Relaxed structures: Zn5S2Te3

In Zn5S2Te3, every Zn atom was replaced by Cd or Hg. Each began in the structure of Zn5S2Te3, and the atoms and the lattice relaxed within its symmetry.

Zn5S2Te3 (I-4m2), relaxed in PBEsol (our DFT code):
{"group": "I-4m2", "cell": {"a": 4.113, "c": 28.573}, "sites": [["S", "4f", 0, 0.5, 0.5417], ["Te", "2d", 0, 0.5, 0.75], ["Te", "4f", 0, 0.5, 0.1394], ["Zn", "2b", 0, 0, 0.5], ["Zn", "4e", 0, 0, 0.084], ["Zn", "4e", 0, 0, 0.3054]]}

Zn5S2Te3 (I-4m2), relaxed in LDA (VASP):
{"group": "I-4m2", "cell": {"a": 4.073, "c": 28.279}, "sites": [["S", "4f", 0, 0.5, 0.5416], ["Te", "2d", 0, 0.5, 0.75], ["Te", "4f", 0, 0.5, 0.1394], ["Zn", "2b", 0, 0, 0.5], ["Zn", "4e", 0, 0, 0.0839], ["Zn", "4e", 0, 0, 0.3054]]}

Zn5S2Te3 (I-4m2), relaxed in LAK (VASP):
{"group": "I-4m2", "cell": {"a": 4.201, "c": 29.348}, "sites": [["S", "4f", 0, 0.5, 0.5414], ["Te", "2d", 0, 0.5, 0.75], ["Te", "4f", 0, 0.5, 0.139], ["Zn", "2b", 0, 0, 0.5], ["Zn", "4e", 0, 0, 0.0837], ["Zn", "4e", 0, 0, 0.3056]]}

Zn5S2Te3 (I-4m2), relaxed in WC (SIESTA):
{"group": "I-4m2", "cell": {"a": 4.117, "c": 28.326}, "sites": [["S", "4f", 0, 0.5, 0.541], ["Te", "2d", 0, 0.5, 0.75], ["Te", "4f", 0, 0.5, 0.1385], ["Zn", "2b", 0, 0, 0.5], ["Zn", "4e", 0, 0, 0.0823], ["Zn", "4e", 0, 0, 0.3058]]}

Cd5S2Te3 (I-4m2), relaxed in PBEsol (our DFT code):
{"group": "I-4m2", "cell": {"a": 4.433, "c": 30.6}, "sites": [["Cd", "2a", 0, 0, 0], ["Cd", "4e", 0, 0, 0.1946], ["Cd", "4e", 0, 0, 0.4157], ["S", "4f", 0, 0.5, 0.0418], ["Te", "2c", 0, 0.5, 0.25], ["Te", "4f", 0, 0.5, 0.6395]]}

Cd5S2Te3 (I-4m2), relaxed in LDA (VASP):
{"group": "I-4m2", "cell": {"a": 4.392, "c": 30.27}, "sites": [["Cd", "2b", 0, 0, 0.5], ["Cd", "4e", 0, 0, 0.0844], ["Cd", "4e", 0, 0, 0.3053], ["S", "4f", 0, 0.5, 0.5418], ["Te", "2d", 0, 0.5, 0.75], ["Te", "4f", 0, 0.5, 0.1395]]}

Cd5S2Te3 (I-4m2), relaxed in LAK (VASP):
{"group": "I-4m2", "cell": {"a": 4.557, "c": 31.509}, "sites": [["Cd", "2b", 0, 0, 0.5], ["Cd", "4e", 0, 0, 0.0841], ["Cd", "4e", 0, 0, 0.3054], ["S", "4f", 0, 0.5, 0.5415], ["Te", "2d", 0, 0.5, 0.75], ["Te", "4f", 0, 0.5, 0.1392]]}

Cd5S2Te3 (I-4m2), relaxed in WC (SIESTA):
{"group": "I-4m2", "cell": {"a": 4.423, "c": 30.303}, "sites": [["Cd", "2b", 0, 0, 0.5], ["Cd", "4e", 0, 0, "1/12"], ["Cd", "4e", 0, 0, 0.3057], ["S", "4f", 0, 0.5, 0.5413], ["Te", "2d", 0, 0.5, 0.75], ["Te", "4f", 0, 0.5, 0.1389]]}

Hg5S2Te3 (I-4m2), relaxed in PBEsol (our DFT code):
{"group": "I-4m2", "cell": {"a": 4.461, "c": 30.742}, "sites": [["Hg", "2b", 0, 0, 0.5], ["Hg", "4e", 0, 0, 0.0853], ["Hg", "4e", 0, 0, 0.3051], ["S", "4f", 0, 0.5, 0.5422], ["Te", "2d", 0, 0.5, 0.75], ["Te", "4f", 0, 0.5, 0.1401]]}

Hg5S2Te3 (I-4m2), relaxed in LDA (VASP):
{"group": "I-4m2", "cell": {"a": 4.429, "c": 30.455}, "sites": [["Hg", "2b", 0, 0, 0.5], ["Hg", "4e", 0, 0, 0.0854], ["Hg", "4e", 0, 0, 0.3051], ["S", "4f", 0, 0.5, 0.5422], ["Te", "2d", 0, 0.5, 0.75], ["Te", "4f", 0, 0.5, 0.1402]]}

Hg5S2Te3 (I-4m2), relaxed in LAK (VASP):
{"group": "I-4m2", "cell": {"a": 4.603, "c": 31.689}, "sites": [["Hg", "2a", 0, 0, 0], ["Hg", "4e", 0, 0, 0.1949], ["Hg", "4e", 0, 0, 0.414], ["S", "4f", 0, 0.5, 0.0421], ["Te", "2c", 0, 0.5, 0.25], ["Te", "4f", 0, 0.5, 0.6401]]}

Hg5S2Te3 (I-4m2), relaxed in WC (SIESTA):
{"group": "I-4m2", "cell": {"a": 4.437, "c": 30.243}, "sites": [["Hg", "2b", 0, 0, 0.5], ["Hg", "4e", 0, 0, 0.0839], ["Hg", "4e", 0, 0, 0.3054], ["S", "4f", 0, 0.5, 0.5416], ["Te", "2d", 0, 0.5, 0.75], ["Te", "4f", 0, 0.5, 0.1394]]}
